Crystal record: CaLiAs (I4/mmm)

This crystal was modelled from CaMgBi (I4/mmm) by replacing Mg by Li, then replacing Bi by As.

Method
Our DFT code relaxed the cell in r2SCAN, with our DFT code's soft PAW datasets, plane waves to 500 eV, Gaussian smearing of 0.1 eV. A copy was also relaxed with PBEsol (our DFT code), the machine-learned potential PET-OMAD-S and OFR2 (VASP).

Computing times, on virtual CPUs of a shared AMD EPYC server
Method | k-points | One run
r2SCAN (our DFT code) | 8×8×8 | 41 s on 1 CPU
PBEsol (our DFT code) | 8×8×8 | 27 s on 1 CPU
r2SCAN+SOC (VASP) | 8×8×8 | not given
OFR2 (VASP) | 8×8×8 | not given
HSE06 (our DFT code) | 7×7×7 | 38 s on 4 CPUs
PET-OMAD-S | n/a | under 1 s on 1 CPU
One run is the wall time to compute the 6-atom cell from scratch, at fixed geometry with those k-points, plus any analysis of its bands, orbitals and charges, which differs between methods.

OFR2 is an orbital-free form of r2SCAN, made for metals, which takes the density's Laplacian in place of the kinetic energy density. The density of states is a broadened average over interpolated bands, and can be 20% or more from the value at the Fermi level itself.

Properties
Property | Method and value
Formation energy (eV/atom) | r2SCAN gives −1.053, PBEsol gives −0.912, PET-OMAD-S gives −0.914, OFR2 gives −0.963
Volume per atom (Å³) | r2SCAN gives 21.87, PBEsol gives 21.22, PET-OMAD-S gives 21.08, OFR2 gives 21.25
Bulk modulus (GPa) | PBEsol gives 44, PET-OMAD-S gives 42
Density of states at E_F (states/eV per atom) | r2SCAN gives 0.08, PBEsol gives 0.19, OFR2 gives 0.16
Shear modulus (GPa) | PBEsol gives 27, PET-OMAD-S gives 28
Debye temperature from elasticity (K) | PBEsol gives 346, PET-OMAD-S gives 353

It has no band gap in r2SCAN, and the states at the Fermi level are mainly As p.

Experiment
A sample of this composition has been made, with a cell that fits Pnma (quoted by Freccero et al., 2023).

Stability
At 0 K, r2SCAN finds no imaginary vibration at the zone centre.

Structure
data_CaLiAs
_symmetry_space_group_name_H-M 'I4/mmm'
_symmetry_Int_Tables_number 139
_cell_length_a 4.141
_cell_length_b 4.141
_cell_length_c 15.304
_cell_angle_alpha 90
_cell_angle_beta 90
_cell_angle_gamma 90
loop_
_atom_site_label
_atom_site_fract_x
_atom_site_fract_y
_atom_site_fract_z
Li1 0 0.5 0
Ca1 0 0 0.1741
As1 0 0 0.3763